Crystal record: Cr3Al2B (P4132)

The starting structure is that of Mo3Al2C (P4132), with Mo replaced by Cr, and C replaced by B.

VASP relaxed the atoms and the lattice in PBE, with PBE PAW potentials (B, Al, Cr_pv), a 520 eV cutoff, Gaussian smearing of 0.1 eV and 4×4×4 k-points along the computed cell's own vectors. The spins are collinear and spin–orbit coupling is left out, so no moment has an orbital part. An atom's moment is the part within a sphere round it, so the atoms' moments needn't add up to the cell's. In a test, a search of spin orders like the one below ended with antiparallel spins for three in four known antiferromagnets, and with parallel ones for seven in eight ferromagnets.

Computing times, on virtual CPUs of a shared server
Method | k-points | Work | Runs | Total CPU time
PBE (VASP) | 4×4×4 | 1 cell of 24 atoms, relaxed | 5 | 4.1 h
A total includes any relaxation, mostly from another method's geometry, and further runs for band edges, spin states, other properties or references, whose cells and meshes can differ.

A machine-learned potential finds that the relaxed structure, once disturbed, distorts and gains about 21 meV per atom or more. The PBE formation energy is against the pure elements, each relaxed by the same method, and has no fitted corrections. In a test on known compounds, such values lay typically 0.05 eV per atom from measured enthalpies, and over 0.18 in one case of ten. It doesn't show whether the crystal is stable against other compounds.

The crystal is cubic, P4132 (No. 213), with a = 6.544 Å. These and the sites are of the conventional cell, and the computed one has 24 atoms.

Element | Site | Position | Spin moment in PBE (μB)
B | 4a | 0.3750, 0.3750, 0.3750 | −0.01
Al | 8c | 0.0534, 0.0534, 0.0534 | 0.00
Cr | 12d | 0.1250, 0.1898, 0.4398 | 0.12

Net spin moment of the 24-atom cell: PBE gives 1.39 μB
Formation energy: PBE gives −0.082 eV/atom
Volume: PBE gives 11.67 Å³ per atom

In PBE the state given has parallel spins, and no gap or one of under 0.1 eV. Its spins started with sizes of 3 μB on Cr. The crystal was first relaxed from a start with parallel spins, and two other patterns of signs were then tried at that geometry. The first state is the one given. The nearest other had parallel spins, with a net moment of 1.04 μB for this cell, and lay within 1 meV per atom of Cr of it, above or below. So small a difference leaves the true order open. The relaxation kept the symmetry of the atoms and their starting spins. Any distortions of under 0.02 Å were then averaged out.